Relaxed structures: CaCu6As2

Shear strain was applied to CaCu6As2 between [110] and [001]. The strain is the decrease of the right angle between them, in hundredths of a radian. Indices refer to the conventional cell of the ordered crystal (P4/mmm). Only the atoms relaxed in the strained cells.

CaCu6As2 (P4/mmm), +1.12% shear strain between [110] and [001], relaxed in r2SCAN (VASP) (doubtful: the k-mesh, or the interpolation on it, may be too coarse):
{"group": "C2/m", "cell": {"a": 5.689, "b": 5.689, "c": 8.49, "beta": 90.64}, "sites": [["As", "4i", 0.0045, 0.5, 0.8277], ["Ca", "2a", 0, 0, 0], ["Cu", "2c", 0, 0, 0.5], ["Cu", "2d", 0, 0.5, 0.5], ["Cu", "8j", 0.2474, 0.25, 0.3265]]}

CaCu6As2 (P4/mmm), +1.12% shear strain between [110] and [001], relaxed in PBEsol (VASP):
{"group": "C2/m", "cell": {"a": 5.531, "b": 5.531, "c": 8.717, "beta": 90.64}, "sites": [["As", "4i", 0.0025, 0.5, 0.8384], ["Ca", "2a", 0, 0, 0], ["Cu", "2c", 0, 0, 0.5], ["Cu", "2d", 0, 0.5, 0.5], ["Cu", "8j", 0.2481, 0.2493, 0.3222]]}

CaCu6As2 (P4/mmm), +2.25% shear strain between [110] and [001], relaxed in r2SCAN (VASP) (doubtful: the k-mesh, or the interpolation on it, may be too coarse):
{"group": "C2/m", "cell": {"a": 5.689, "b": 5.689, "c": 8.491, "beta": 91.29}, "sites": [["As", "4i", 0.0084, 0.5, 0.8277], ["Ca", "2a", 0, 0, 0], ["Cu", "2c", 0, 0, 0.5], ["Cu", "2d", 0, 0.5, 0.5], ["Cu", "8j", 0.2449, 0.2496, 0.3265]]}

CaCu6As2 (P4/mmm), +2.25% shear strain between [110] and [001], relaxed in PBEsol (VASP):
{"group": "C2/m", "cell": {"a": 5.531, "b": 5.531, "c": 8.718, "beta": 91.29}, "sites": [["As", "4i", 0.0051, 0.5, 0.8384], ["Ca", "2a", 0, 0, 0], ["Cu", "2c", 0, 0, 0.5], ["Cu", "2d", 0, 0.5, 0.5], ["Cu", "8j", 0.2461, 0.2486, 0.3222]]}

CaCu6As2 (P4/mmm), +3.38% shear strain between [110] and [001], relaxed in r2SCAN (VASP) (doubtful: the k-mesh, or the interpolation on it, may be too coarse):
{"group": "C2/m", "cell": {"a": 5.69, "b": 5.689, "c": 8.492, "beta": 91.94}, "sites": [["As", "4i", 0.0118, 0.5, 0.8275], ["Ca", "2a", 0, 0, 0], ["Cu", "2c", 0, 0, 0.5], ["Cu", "2d", 0, 0.5, 0.5], ["Cu", "8j", 0.2425, 0.2488, 0.3266]]}

CaCu6As2 (P4/mmm), +3.38% shear strain between [110] and [001], relaxed in PBEsol (VASP):
{"group": "C2/m", "cell": {"a": 5.531, "b": 5.531, "c": 8.718, "beta": 91.94}, "sites": [["As", "4i", 0.0077, 0.5, 0.8383], ["Ca", "2a", 0, 0, 0], ["Cu", "2c", 0, 0, 0.5], ["Cu", "2d", 0, 0.5, 0.5], ["Cu", "8j", 0.2441, 0.2479, 0.3222]]}
